Relaxed structures: In3AlP4

The amount of Se in strained In3AlP4 was varied, by putting it in place of one P atom in cells of 32, 16 and 8 atoms. In each cell the atoms and the lattice normal to the strained plane relaxed.

Se substituting for P in In3AlP4 (P-42m), under -2.4% of biaxial strain in the (001) plane, 6.25% Se, relaxed in PBEsol:
32
Lattice="5.6476 5.6617 -5.9626 5.6617 -5.6617 5.9759 5.6476 -5.6476 -5.9493" pbc="T T T"
Al 8.474 -2.819 -8.92
Al 8.473 2.829 -8.927
P 7.13 -1.475 -7.492
P 9.817 1.488 -7.509
In 11.298 -2.82 -5.963
In 8.484 0.012 -5.958
In 5.737 2.916 -5.852
P 15.458 -7.108 -4.366
P 7.114 -4.183 -4.409
P 12.791 -4.149 -4.407
P 4.194 -1.495 -4.372
P 9.838 -1.46 -4.409
P 7.15 1.461 -4.372
In 11.399 -5.744 -3.069
Al 8.413 -2.758 -3.053
Al 8.487 -8.48 -2.951
In 5.644 -5.641 -2.964
In 5.654 0.001 -2.959
In 11.295 0.01 -2.964
P 7.125 -7.123 -1.552
Se 9.828 -4.173 -1.554
P 12.778 -1.47 -1.552
P 4.173 1.481 -1.558
P 9.828 -9.824 -1.533
P 7.13 -1.476 -1.54
In 11.304 -8.491 0.018
In 5.648 -2.833 -0.001
In 2.827 0.004 -0.014
In 8.488 0.007 -0.001
In 8.4 -5.744 0.124
P 4.156 -1.489 1.542
P 7.115 -4.156 1.583

Se substituting for P in In3AlP4 (P-42m), under -2.4% of biaxial strain in the (001) plane, 12.5% Se, relaxed in PBEsol:
16
Lattice="-5.6547 5.6547 -0.0458 -5.6546 -5.6546 0 0.0246 -5.6793 6.0408" pbc="T T T"
In -5.573 -2.763 0.095
In -2.892 -0.082 0.095
P -7.172 -1.477 1.547
P -4.178 1.517 1.547
P -4.166 -4.219 1.576
P -1.436 -1.489 1.576
Al -2.877 -2.777 2.919
In -5.561 -0.094 2.886
In -5.639 -5.67 3.027
Al -8.469 -2.84 3.003
P -7.124 -4.185 4.427
Se -1.482 -4.173 4.437
P -4.161 -1.494 4.434
P -4.165 -7.144 4.466
In -8.446 -5.68 5.985
In -5.629 -2.863 5.985

Se substituting for P in In3AlP4 (P-42m), under -2.4% of biaxial strain in the (001) plane, 25% Se, relaxed in PBEsol:
8
Lattice="5.6554 -0.0008 0.1338 -0.0008 5.6554 -0.1338 0.1462 -0.1462 6.1384" pbc="T T T"
In 0.091 2.795 0.007
In 2.859 5.564 0.007
P 1.509 1.455 1.612
P 4.2 4.145 1.612
In 0.182 5.473 2.866
Al 2.814 2.841 2.994
Se 4.207 1.447 4.524
P 1.538 4.117 4.525
